Relaxed structures: HfZr3TiN5

In HfZr3TiN5, one Hf atom in 4 was replaced by Nb, Mo or Pb. All runs used one cell of 40 atoms, in which the atoms and the lattice relaxed.

Nb substituting for Hf in HfZr3TiN5 (R3m), 1 in 4, relaxed in r2SCAN:
{"group": "R3m", "cell": {"a": 6.378, "c": 38.928}, "sites": [["Hf", "9b", 0, 0.5, 0.7031], ["N", "3a", 0, 0, 0.0034], ["N", "3a", 0, 0, 0.1981], ["N", "3a", 0, 0, 0.4016], ["N", "3a", 0, 0, 0.6001], ["N", "3a", 0, 0, 0.7964], ["N", "9b", 0.0006, 0.5003, 0.1981], ["N", "9b", 0.0014, 0.5007, 0.6006], ["N", "9b", 0.0079, 0.5039, 0.0032], ["N", "9b", 0.1669, 0.3338, 0.1294], ["N", "9b", 0.1685, 0.3369, 0.7354], ["Nb", "3a", 0, 0, 0.7018], ["Ti", "3a", 0, 0, 0.1011], ["Ti", "9b", 0.1718, 0.3436, 0.4324], ["Zr", "3a", 0, 0, 0.3007], ["Zr", "3a", 0, 0, 0.4967], ["Zr", "3a", 0, 0, 0.8993], ["Zr", "9b", 0.0002, 0.5001, 0.497], ["Zr", "9b", 0.005, 0.5025, 0.3016], ["Zr", "9b", 0.1669, 0.3338, 0.2328]]}

Nb substituting for Hf in HfZr3TiN5 (R3m), 1 in 4, relaxed in LDA:
{"group": "R3m", "cell": {"a": 6.289, "c": 38.414}, "sites": [["Hf", "9b", 0.1667, 0.3334, 0.6303], ["N", "3a", 0, 0, 0.2039], ["N", "3a", 0, 0, 0.3997], ["N", "3a", 0, 0, 0.5978], ["N", "3a", 0, 0, 0.802], ["N", "3a", 0, 0, 0.9967], ["N", "9b", 0.0002, 0.5001, 0.2041], ["N", "9b", 0.0015, 0.5007, 0.5976], ["N", "9b", 0.1669, 0.3339, 0.1353], ["N", "9b", 0.1671, 0.3341, 0.7328], ["N", "9b", 0.1685, 0.3371, 0.3301], ["Nb", "3a", 0, 0, 0.2976], ["Ti", "3a", 0, 0, 0.8995], ["Ti", "9b", 0.0077, 0.5038, 0.9009], ["Zr", "3a", 0, 0, 0.1007], ["Zr", "3a", 0, 0, 0.5033], ["Zr", "3a", 0, 0, 0.699], ["Zr", "9b", 0.0001, 0.5001, 0.1006], ["Zr", "9b", 0.1668, 0.3335, 0.8364], ["Zr", "9b", 0.168, 0.3361, 0.0318]]}

Mo substituting for Hf in HfZr3TiN5 (R3m), 1 in 4, relaxed in r2SCAN:
{"group": "R3m", "cell": {"a": 6.374, "c": 38.888}, "sites": [["Hf", "9b", 0.1668, 0.3336, 0.6301], ["Mo", "3a", 0, 0, 0.2998], ["N", "3a", 0, 0, 0.2037], ["N", "3a", 0, 0, 0.3997], ["N", "3a", 0, 0, 0.5985], ["N", "3a", 0, 0, 0.8019], ["N", "3a", 0, 0, 0.9963], ["N", "9b", 0.0008, 0.5004, 0.2042], ["N", "9b", 0.0035, 0.5018, 0.598], ["N", "9b", 0.167, 0.3339, 0.1352], ["N", "9b", 0.168, 0.3359, 0.7323], ["N", "9b", 0.1733, 0.3465, 0.3305], ["Ti", "3a", 0, 0, 0.8975], ["Ti", "9b", 0.0135, 0.5067, 0.9014], ["Zr", "3a", 0, 0, 0.1007], ["Zr", "3a", 0, 0, 0.5034], ["Zr", "3a", 0, 0, 0.6999], ["Zr", "9b", 0.0003, 0.5002, 0.1003], ["Zr", "9b", 0.1667, 0.3334, 0.8364], ["Zr", "9b", 0.17, 0.3399, 0.0312]]}

Mo substituting for Hf in HfZr3TiN5 (R3m), 1 in 4, relaxed in LDA:
{"group": "R3m", "cell": {"a": 6.283, "c": 38.383}, "sites": [["Hf", "9b", 0.0003, 0.5001, 0.7032], ["Mo", "3a", 0, 0, 0.7015], ["N", "3a", 0, 0, 0.0035], ["N", "3a", 0, 0, 0.1981], ["N", "3a", 0, 0, 0.402], ["N", "3a", 0, 0, 0.6005], ["N", "3a", 0, 0, 0.796], ["N", "9b", 0.0007, 0.5004, 0.198], ["N", "9b", 0.0015, 0.5008, 0.6009], ["N", "9b", 0.0069, 0.5035, 0.0032], ["N", "9b", 0.1668, 0.3337, 0.1289], ["N", "9b", 0.1674, 0.3347, 0.7355], ["Ti", "3a", 0, 0, 0.1017], ["Ti", "9b", 0.1723, 0.3445, 0.4319], ["Zr", "3a", 0, 0, 0.3006], ["Zr", "3a", 0, 0, 0.4965], ["Zr", "3a", 0, 0, 0.8993], ["Zr", "9b", 0.0001, 0.5, 0.4969], ["Zr", "9b", 0.004, 0.502, 0.3019], ["Zr", "9b", 0.1667, 0.3334, 0.2329]]}

Pb substituting for Hf in HfZr3TiN5 (R3m), 1 in 4, relaxed in r2SCAN:
{"group": "R3m", "cell": {"a": 6.457, "c": 39.105}, "sites": [["Hf", "9b", 0.1667, 0.3334, 0.6309], ["N", "3a", 0, 0, 0.2038], ["N", "3a", 0, 0, 0.4005], ["N", "3a", 0, 0, 0.5985], ["N", "3a", 0, 0, 0.8016], ["N", "3a", 0, 0, 0.997], ["N", "9b", 0.0012, 0.5006, 0.2025], ["N", "9b", 0.0017, 0.5009, 0.8018], ["N", "9b", 0.036, 0.518, 0.5964], ["N", "9b", 0.1678, 0.3356, 0.7338], ["N", "9b", 0.1779, 0.3558, 0.3329], ["Pb", "3a", 0, 0, 0.2945], ["Ti", "3a", 0, 0, 0.8984], ["Ti", "9b", 0.1763, 0.3525, 0.2314], ["Zr", "3a", 0, 0, 0.1007], ["Zr", "3a", 0, 0, 0.5022], ["Zr", "3a", 0, 0, 0.7021], ["Zr", "9b", 0.0001, 0.5001, 0.5031], ["Zr", "9b", 0.0002, 0.5001, 0.7001], ["Zr", "9b", 0.0006, 0.5003, 0.1007]]}

Pb substituting for Hf in HfZr3TiN5 (R3m), 1 in 4, relaxed in LDA:
{"group": "R3m", "cell": {"a": 6.363, "c": 38.592}, "sites": [["Hf", "9b", 0.1667, 0.3334, 0.6307], ["N", "3a", 0, 0, 0.2041], ["N", "3a", 0, 0, 0.4004], ["N", "3a", 0, 0, 0.598], ["N", "3a", 0, 0, 0.8017], ["N", "3a", 0, 0, 0.9971], ["N", "9b", 0.0013, 0.5007, 0.8019], ["N", "9b", 0.0023, 0.5011, 0.2027], ["N", "9b", 0.0331, 0.5166, 0.5958], ["N", "9b", 0.1679, 0.3357, 0.7339], ["N", "9b", 0.1775, 0.355, 0.333], ["Pb", "3a", 0, 0, 0.2949], ["Ti", "3a", 0, 0, 0.8978], ["Ti", "9b", 0.1746, 0.3492, 0.2317], ["Zr", "3a", 0, 0, 0.1008], ["Zr", "3a", 0, 0, 0.5023], ["Zr", "3a", 0, 0, 0.7021], ["Zr", "9b", 0.0005, 0.5003, 0.1009], ["Zr", "9b", 0.001, 0.5005, 0.6999], ["Zr", "9b", 0.1667, 0.3335, 0.8364]]}
